Relaxed structures: Nb2CO

A uniaxial stress strained Nb2CO along [1-100]. Positive strain is tensile. Indices refer to the conventional cell of the ordered crystal (R-3m). On the cubic axes of the simpler crystal in which C and O aren't told apart, [1-100] is of the type <211>. The atoms and the rest of the lattice relaxed, so that the only stress is the imposed one.

Nb2CO (R-3m), -1% uniaxial strain along [1-100], relaxed in PBEsol (Quantum ESPRESSO):
{"group": "C2/m", "cell": {"a": 5.406, "b": 3.162, "c": 5.538, "beta": 109.15}, "sites": [["C", "2a", 0, 0, 0], ["Nb", "4i", 0.2372, 0.5, 0.2136], ["O", "2d", 0, 0.5, 0.5]]}

Nb2CO (R-3m), +1% uniaxial strain along [1-100], relaxed in PBEsol (Quantum ESPRESSO):
{"group": "C2/m", "cell": {"a": 5.515, "b": 3.144, "c": 5.502, "beta": 109.38}, "sites": [["C", "2a", 0, 0, 0], ["Nb", "4i", 0.2385, 0.5, 0.2137], ["O", "2d", 0, 0.5, 0.5]]}

Nb2CO (R-3m), +2% uniaxial strain along [1-100], relaxed in PBEsol (Quantum ESPRESSO):
{"group": "C2/m", "cell": {"a": 5.57, "b": 3.135, "c": 5.485, "beta": 109.53}, "sites": [["C", "2a", 0, 0, 0], ["Nb", "4i", 0.2392, 0.5, 0.2138], ["O", "2d", 0, 0.5, 0.5]]}

Nb2CO (R-3m), +2% uniaxial strain along [1-100], other dimensions held, relaxed in PBEsol (Quantum ESPRESSO):
{"group": "C2/m", "cell": {"a": 5.57, "b": 3.153, "c": 5.532, "beta": 109.61}, "sites": [["C", "2a", 0, 0, 0], ["Nb", "4i", 0.2392, 0.5, 0.2127], ["O", "2d", 0, 0.5, 0.5]]}
